Relaxed structures: CrP4

The outermost plane of P on both faces of a (001) film of CrP4 was replaced by As or Sb. The film has 20 atoms in its cell. They relaxed, at the in-plane lattice that an earlier step gave it.

A (001) film of CrP4, about 11 Å thick, spin-polarized, relaxed in PBEsol:
20
Lattice="5.1462 0 0 -2.5731 5.3244 0 0 0 21.7143" pbc="T T F"
P -0.907 2.319 6.365
P 1.575 4.433 6.504
P 2.139 2.335 7.028
Cr 0.499 0.641 7.123
P -0.505 4.332 7.231
P 2.533 2.969 9.132
P -0.092 0.913 9.216
Cr -1.101 4.653 9.547
P 0.412 2.998 9.828
P 2.99 0.95 9.956
P -1.689 4.374 11.759
P 0.888 2.326 11.886
Cr 2.401 0.672 12.167
P 1.393 4.411 12.498
P 3.913 2.355 12.583
P 1.805 0.992 14.483
Cr 0.801 4.683 14.592
P -0.838 2.989 14.687
P -0.274 0.891 15.21
P 2.207 3.006 15.35

A (001) film of CrP4, about 11 Å thick, with As for the outermost P, spin-polarized, relaxed in PBEsol:
20
Lattice="5.1462 0 0 -2.5731 5.3244 0 0 0 21.9833" pbc="T T F"
As -0.902 2.287 6.315
As 1.556 4.41 6.335
P 2.102 2.29 7.169
Cr 0.524 0.608 7.3
P -0.502 4.334 7.401
P 2.533 2.961 9.247
P -0.094 0.908 9.38
Cr -1.099 4.641 9.671
P 0.415 2.992 9.957
P 2.987 0.948 10.095
P -1.687 4.377 11.889
P 0.885 2.332 12.027
Cr 2.4 0.683 12.312
P 1.394 4.416 12.603
P 3.914 2.363 12.737
P 1.802 0.99 14.583
Cr 0.777 4.716 14.684
P -0.801 3.035 14.814
As -0.256 0.914 15.648
As 2.202 3.038 15.668

A (001) film of CrP4, about 11 Å thick, with Sb for the outermost P, relaxed in PBEsol:
20
Lattice="5.1462 0 0 -2.5731 5.3244 0 0 0 21.9833" pbc="T T F"
Sb 1.622 4.37 5.891
Sb -0.87 2.181 5.978
P 1.993 2.155 7.152
Cr 0.536 0.509 7.365
P -0.506 4.32 7.394
P 2.526 2.916 9.211
P -0.099 0.88 9.403
Cr -1.108 4.604 9.637
P 0.417 2.968 9.95
P 2.989 0.925 10.11
P -1.689 4.4 11.873
P 0.883 2.356 12.033
Cr 2.408 0.72 12.346
P 1.4 4.444 12.58
P 3.921 2.409 12.772
P 1.806 1.004 14.589
Cr 0.764 4.816 14.618
P -0.693 3.17 14.831
Sb 2.171 3.144 16.006
Sb -0.321 0.954 16.093
